Computed properties of Zr3Pt4Sb2As2 (I-42m)

This crystal was derived from Zr3Ni4Sb2As2 (I-42m) by replacing Ni by Pt.

VASP relaxed the cell in r2SCAN, with PBE PAW potentials (As, Zr_sv, Sb, Pt), a 450 eV cutoff, Gaussian smearing of 0.1 eV. That geometry also served for the hybrid HSE06 (VASP). A copy was also relaxed with PBEsol (VASP) and the machine-learned potential MACE-MPA-0.

Computing times, on virtual CPUs of a shared Intel Xeon server
Method | k-points | One run
r2SCAN (VASP) | 8×8×8 | not given
r2SCAN (GPAW) | 8×8×8 | 29 min on 8 CPUs
PBEsol (VASP) | 8×8×8 | not given
r2SCAN+rVV10 (VASP) | 8×8×8 | not given
mBEEF (VASP) | 8×8×8 | not given
B1WC (VASP) | 4×4×4 | not given
HSE06 (VASP) | 4×4×4 | not given
MACE-MPA-0 | n/a | 1.1 s on 1 CPU
One run is the wall time to compute the 11-atom cell from scratch, at fixed geometry with those k-points, plus any analysis of its bands, orbitals and charges, which differs between methods.

Spin-orbit coupling is left out of the properties listed below, though the crystal holds Pt and Sb.

The crystal is tetragonal (I-42m). Its primitive cell in POSCAR format:
Zr3Pt4Sb2As2
1.0
-3.1797 3.1797 5.9992
3.1797 -3.1797 5.9992
3.1797 3.1797 -5.9992
Pt As Zr Sb
4 2 3 2
Direct
0.8894 0.3656 0
0.6344 0.6344 0.5239
0.3656 0.8894 0
0.1106 0.1106 0.4761
0 0.5 0.5
0.5 0 0.5
0 0 0
0.25 0.75 0.5
0.75 0.25 0.5
0.2675 0.2675 0
0.7325 0.7325 0

Property | r2SCAN | HSE06 | PBEsol | MACE-MPA-0
Band gap (eV) | 0.77 | 1.01 | 0.57 | n/a
Formation energy (eV/atom) | −0.969 | n/a | −0.835 | −0.773
Volume per atom (Å³) | 22.06 | n/a | 21.62 | 22.24
Bulk modulus (GPa) | n/a | n/a | n/a | 113
Harmonic-mean electron mass (m_e) | 0.287 | n/a | 0.269 | n/a
Harmonic-mean hole mass (m_e) | 0.44 | n/a | 0.47 | n/a

In r2SCAN the gap is indirect; the valence edge is mainly Zr d and Pt d; the conduction edge is mainly Zr d and Pt d.

At 0 K, MACE-MPA-0 finds no imaginary vibration at the zone centre.